Au3Cd2 (I4/mmm)

Au3Cd2 was built from Au3Ag2 (I4/mmm) by replacing Ag by Cd.

r2SCAN: meta-GGA DFT (our DFT code), gave the structure
PBEsol: plane-wave DFT (our DFT code), relaxed for itself
PET-OMAD-S: machine-learned potential, relaxed for itself

Computing times, on virtual CPUs of a shared Intel Xeon server
Method | k-points | One run
r2SCAN (our DFT code) | 13×13×13 | 3 min on 1 CPU
PBEsol (our DFT code) | 13×13×13 | 1.7 min on 1 CPU
mBEEF (VASP) | 13×13×13 | not given
r2SCAN+SOC (our DFT code) | 13×13×13 | 1.8 min on 4 CPUs
PET-OMAD-S | n/a | under 1 s on 1 CPU
One run is the wall time to compute the 5-atom cell from scratch, at fixed geometry with those k-points, plus any analysis of its bands, orbitals and charges, which differs between methods.

A machine-learned potential finds that this structure, once disturbed, distorts and gains at least 26 meV per atom. The density of states is a broadened average over interpolated bands, and can be 20% or more from the value at the Fermi level itself.

The crystal is tetragonal (I4/mmm). Its primitive cell in fractional coordinates:
a, b, c = 3.212, 3.212, 9.267 Å; α, β, γ = 99.98°, 80.02°, 90°
Cd 0.3984 0.6016 0.2033
Cd 0.6016 0.3984 0.7967
Au 0 0 0
Au 0.2003 0.7997 0.5993
Au 0.7997 0.2003 0.4007

Formation energy (eV/atom): r2SCAN gives −0.166, PBEsol gives −0.144, PET-OMAD-S gives −0.137
Volume per atom (Å³): r2SCAN gives 18.53, PBEsol gives 17.95, PET-OMAD-S gives 17.90
Bulk modulus (GPa): PBEsol gives 127, PET-OMAD-S gives 119
Density of states at E_F (states/eV per atom): r2SCAN gives 0.25, PBEsol gives 0.27
Highest phonon at Γ (cm⁻¹): r2SCAN gives 133, PBEsol gives 142, PET-OMAD-S gives 140

It has no band gap in r2SCAN.

At 0 K, r2SCAN finds no imaginary vibration at the zone centre.